Relaxed structures: Pb5CdS3Se3

One point defect at a time was put into Pb5CdS3Se3: Pb vacancy (site 4 of 5); Cd interstitial; Li interstitial. The perfect cell has 24 atoms. Its lattice was held, and the atoms relaxed.

Pb5CdS3Se3 (Pmm2), relaxed in r2SCAN (our DFT code):
{"group": "Pmm2", "cell": {"a": 4.219, "b": 6.036, "c": 12.707}, "sites": [["Cd", "1b", 0, 0.5, 0.158], ["Pb", "1b", 0, 0.5, 0.4936], ["Pb", "1b", 0, 0.5, 0.8432], ["Pb", "1c", 0.5, 0, 0.3355], ["Pb", "1c", 0.5, 0, 0.6677], ["Pb", "1c", 0.5, 0, 0.9995], ["S", "1a", 0, 0, 0.502], ["S", "1a", 0, 0, 0.8328], ["S", "1d", 0.5, 0.5, 0.0172], ["Se", "1a", 0, 0, 0.1661], ["Se", "1d", 0.5, 0.5, 0.3144], ["Se", "1d", 0.5, 0.5, 0.67]]}

Pb5CdS3Se3 (Pmm2), relaxed in PBEsol (our DFT code):
{"group": "Pmm2", "cell": {"a": 4.172, "b": 5.965, "c": 12.542}, "sites": [["Cd", "1d", 0.5, 0.5, 0.1578], ["Pb", "1a", 0, 0, 0.3364], ["Pb", "1a", 0, 0, 0.6678], ["Pb", "1a", 0, 0, 0.999], ["Pb", "1d", 0.5, 0.5, 0.4934], ["Pb", "1d", 0.5, 0.5, 0.8438], ["S", "1b", 0, 0.5, 0.017], ["S", "1c", 0.5, 0, 0.5024], ["S", "1c", 0.5, 0, 0.833], ["Se", "1b", 0, 0.5, 0.3133], ["Se", "1b", 0, 0.5, 0.6697], ["Se", "1c", 0.5, 0, 0.1665]]}

Pb5CdS3Se3 (Pmm2), relaxed in vdW-DF3-opt2 (Quantum ESPRESSO):
{"group": "Pmm2", "cell": {"a": 4.211, "b": 6.018, "c": 12.66}, "sites": [["Cd", "1d", 0.5, 0.5, 0.158], ["Pb", "1a", 0, 0, 0.3365], ["Pb", "1a", 0, 0, 0.6678], ["Pb", "1a", 0, 0, 0.9988], ["Pb", "1d", 0.5, 0.5, 0.4939], ["Pb", "1d", 0.5, 0.5, 0.8436], ["S", "1b", 0, 0.5, 0.0158], ["S", "1c", 0.5, 0, 0.5024], ["S", "1c", 0.5, 0, 0.8329], ["Se", "1b", 0, 0.5, 0.3141], ["Se", "1b", 0, 0.5, 0.6696], ["Se", "1c", 0.5, 0, 0.1664]]}

A neutral Pb vacancy (site 4 of 5) in Pb5CdS3Se3 (Pmm2), 24-atom cell, relaxed in r2SCAN (our DFT code):
23
Lattice="-4.2186 6.0364 0 -4.2186 -6.0364 0 4.2186 0 12.7071" pbc="T T T"
Pb 0 0 0.003
S -4.219 -3.036 0.233
S -4.219 3.036 0.233
Cd -2.109 -3.018 1.994
Cd -2.109 3.018 1.994
Se -6.31 0 2.141
Se -2.127 0 2.141
Se -4.219 -2.983 3.996
Se -4.219 2.983 3.996
Pb -4.219 0 4.216
Pb 0 0 4.339
S -6.131 0 6.154
S -2.307 0 6.154
Pb -2.109 -3.018 6.377
Pb -2.109 3.018 6.377
Se 0 -2.927 8.511
Pb -4.219 0 8.502
Se 0 2.927 8.511
Pb -2.109 -3.018 10.63
Pb -2.109 3.018 10.63
S -2.275 0 10.77
S 2.275 0 10.77
Pb 0 0 12.607

A neutral Pb vacancy (site 4 of 5) in Pb5CdS3Se3 (Pmm2), 24-atom cell, relaxed in PBEsol (our DFT code):
23
Lattice="-4.172 5.9651 0 -4.172 -5.9651 0 4.172 0 12.5418" pbc="T T T"
S -4.172 -2.989 0.219
S -4.172 2.989 0.219
Cd -2.086 -2.983 1.969
Cd -2.086 2.983 1.969
Se -6.253 0 2.098
Se -2.091 0 2.098
Se -4.172 -2.967 3.94
Se -4.172 2.967 3.94
Pb -4.172 0 4.2
Pb 0 0 4.289
S -6.116 0 6.149
S -2.228 0 6.149
Pb -2.086 -2.983 6.292
Pb -2.086 2.983 6.292
Se 0 -2.912 8.4
Pb -4.172 0 8.387
Se 0 2.912 8.4
Pb -2.086 -2.983 10.504
Pb -2.086 2.983 10.504
S -2.209 0 10.567
S 2.209 0 10.567
Pb 0 0 12.443
Pb -4.172 0 12.52

A neutral Pb vacancy (site 4 of 5) in Pb5CdS3Se3 (Pmm2), 24-atom cell, relaxed in vdW-DF3-opt2 (Quantum ESPRESSO):
23
Lattice="-4.2113 6.0179 0 -4.2113 -6.0179 0 4.2113 0 12.6605" pbc="T T T"
S -4.211 -3.017 0.202
S -4.211 3.017 0.202
Cd -2.106 -3.009 1.988
Cd -2.106 3.009 1.988
Se -6.312 0 2.116
Se -2.11 0 2.116
Se -4.211 -2.994 3.985
Se -4.211 2.994 3.985
Pb -4.211 0 4.255
Pb 0 0 4.337
S -6.185 0 6.219
S -2.237 0 6.219
Pb -2.106 -3.009 6.362
Pb -2.106 3.009 6.362
Se 0 -2.905 8.478
Pb -4.211 0 8.468
Se 0 2.905 8.478
Pb -2.106 -3.009 10.599
Pb -2.106 3.009 10.599
S -2.221 0 10.659
S 2.221 0 10.659
Pb -4.211 0 12.626
Pb 0 0 12.555

A neutral Cd interstitial in Pb5CdS3Se3 (Pmm2), 24-atom cell, relaxed in r2SCAN (our DFT code):
25
Lattice="-4.2186 6.0364 0 -4.2186 -6.0364 0 4.2186 0 12.7071" pbc="T T T"
Cd -2.109 2.168 1.056
Cd -2.109 -2.957 1.863
Se -2.109 -0.313 2.113
Se -6.328 0.446 2.224
Cd -2.109 3.931 2.911
Se -4.115 -2.827 4.26
Se -4.322 3.209 4.26
Pb -4.135 0.238 4.374
Pb -0.084 0.238 4.374
S -2.109 -5.999 6.375
Pb -2.109 -2.83 6.37
Pb -2.109 3.161 6.352
S -2.109 0.091 6.491
Se -0.019 -3.054 8.5
Pb -4.272 0.009 8.499
Pb 0.054 0.009 8.499
Se 0.019 2.983 8.5
Pb -2.109 -3.088 10.535
S -2.109 -0.132 10.517
Pb -2.109 2.935 10.604
S 2.109 -0.07 10.705
S 0.187 -3.386 12.625
Pb -4.07 -0.214 12.637
Pb -0.149 -0.214 12.637
S -0.187 2.65 12.625

A neutral Cd interstitial in Pb5CdS3Se3 (Pmm2), 24-atom cell, relaxed in PBEsol (our DFT code):
25
Lattice="-4.172 5.9651 0 -4.172 -5.9651 0 4.172 0 12.5418" pbc="T T T"
Cd -2.086 2.118 1.058
Cd -2.086 -2.95 1.881
Se -2.086 -0.311 2.108
Se -6.258 0.381 2.103
Cd -2.086 3.863 2.952
Se -4.018 -2.809 4.168
Se -4.327 3.156 4.168
Pb -4.095 0.21 4.314
Pb -0.077 0.21 4.314
S -2.086 -5.907 6.297
Pb -2.086 -2.85 6.317
Pb -2.086 3.079 6.267
S -2.086 0.107 6.376
Se 0.01 -2.982 8.384
Pb -4.226 0.001 8.386
Pb 0.054 0.001 8.386
Se -0.01 2.983 8.384
Pb -2.086 -3.066 10.418
S -2.086 -0.107 10.401
S 2.086 -0.047 10.505
Pb -2.086 2.85 10.487
S 0.142 -3.183 12.483
Pb -0.099 -0.256 12.461
S -0.142 2.782 12.483
Pb 0.099 5.709 12.461

A neutral Cd interstitial in Pb5CdS3Se3 (Pmm2), 24-atom cell, relaxed in vdW-DF3-opt2 (Quantum ESPRESSO):
25
Lattice="-4.2113 6.0179 0 -4.2113 -6.0179 0 4.2113 0 12.6605" pbc="T T T"
Cd -2.106 2.137 1.077
Cd -2.106 -2.985 1.907
Se -2.106 -0.324 2.129
Se -6.317 0.375 2.108
Cd -2.106 3.885 2.985
Se -4.056 -2.843 4.228
Se -4.367 3.174 4.228
Pb -4.133 0.206 4.353
Pb -0.079 0.206 4.353
Pb -2.106 3.1 6.336
S -2.106 -5.959 6.356
Pb -2.106 -2.884 6.386
S -2.106 0.109 6.428
Se 0.01 -3.006 8.467
Pb -4.265 0.003 8.462
Pb 0.053 0.003 8.462
Se -0.01 3.012 8.467
Pb -2.106 -3.09 10.518
S -2.106 -0.103 10.502
S 2.106 -0.041 10.591
Pb -2.106 2.88 10.587
S 0.139 -3.187 12.588
Pb -0.095 -0.254 12.569
S -0.139 2.831 12.588
Pb 0.095 5.764 12.569

A neutral Li interstitial in Pb5CdS3Se3 (Pmm2), 24-atom cell, relaxed in r2SCAN (our DFT code):
25
Lattice="-4.2186 6.0364 0 -4.2186 -6.0364 0 4.2186 0 12.7071" pbc="T T T"
Pb -4.275 -0.113 0.005
Pb -4.162 5.924 0.005
S -4.23 -3.068 0.219
S -4.207 2.969 0.219
Cd -2.109 -3.174 2.016
Cd -2.109 2.831 2.012
Se -2.109 -0.087 2.056
Se -6.328 -0.017 2.158
Se -4.241 -3.06 3.984
Se -4.196 2.977 3.984
Pb -4.164 -0.069 4.249
Pb -0.054 -0.069 4.249
Pb -2.109 -3.132 6.024
S -2.109 -5.948 6.29
Pb -2.109 2.967 6.303
S -2.109 0.072 6.495
Se -0.006 -2.839 8.517
Li -2.109 -1.402 8.485
Pb -4.439 0.267 8.484
Pb 0.22 0.267 8.484
Se 0.006 3.197 8.517
S -2.109 0.081 10.465
S 2.109 0.095 10.668
Pb -2.109 2.96 10.701
Pb -2.109 -3.14 10.964

A neutral Li interstitial in Pb5CdS3Se3 (Pmm2), 24-atom cell, relaxed in PBEsol (our DFT code):
25
Lattice="-4.172 5.9651 0 -4.172 -5.9651 0 4.172 0 12.5418" pbc="T T T"
Pb -4.234 -0.094 0
Pb -4.11 5.871 0
S -4.167 -3.028 0.218
S -4.177 2.937 0.218
Cd -2.086 -3.137 1.992
Se -2.086 -0.063 2.031
Cd -2.086 2.814 1.968
Se -6.258 -0.035 2.145
Se -4.197 -3.016 3.915
Se -4.147 2.949 3.915
Pb -4.109 -0.058 4.206
Pb -0.063 -0.058 4.206
Pb -2.086 -3.082 5.965
S -2.086 -5.913 6.209
Pb -2.086 2.962 6.205
S -2.086 0.048 6.409
Se -0.007 -2.814 8.402
Li -2.086 -1.389 8.375
Pb -4.387 0.247 8.376
Pb 0.214 0.247 8.376
Se 0.007 3.151 8.402
S -2.086 0.049 10.343
S 2.086 0.053 10.539
Pb -2.086 2.952 10.578
Pb -2.086 -3.089 10.799

A neutral Li interstitial in Pb5CdS3Se3 (Pmm2), 24-atom cell, relaxed in vdW-DF3-opt2 (Quantum ESPRESSO):
25
Lattice="-4.2113 6.0179 0 -4.2113 -6.0179 0 4.2113 0 12.6605" pbc="T T T"
S -4.204 -3.052 0.196
S -4.218 2.965 0.196
Cd -2.106 -3.14 2.015
Cd -2.106 2.867 1.99
Se -2.106 -0.065 2.055
Se -6.317 -0.039 2.158
Se -4.238 -3.047 3.975
Se -4.184 2.971 3.975
Pb -4.15 -0.06 4.247
Pb -0.061 -0.06 4.247
Pb -2.106 -3.111 6.024
S -2.106 -5.975 6.275
Pb -2.106 2.984 6.27
S -2.106 0.035 6.469
Se -0.014 -2.838 8.482
Li -2.106 -1.401 8.456
Pb -4.428 0.251 8.454
Pb 0.217 0.251 8.454
Se 0.014 3.18 8.482
S -2.106 0.037 10.442
S 2.106 0.043 10.631
Pb -2.106 2.976 10.674
Pb -2.106 -3.118 10.9
Pb -0.059 -0.09 12.657
Pb 0.059 5.928 12.657
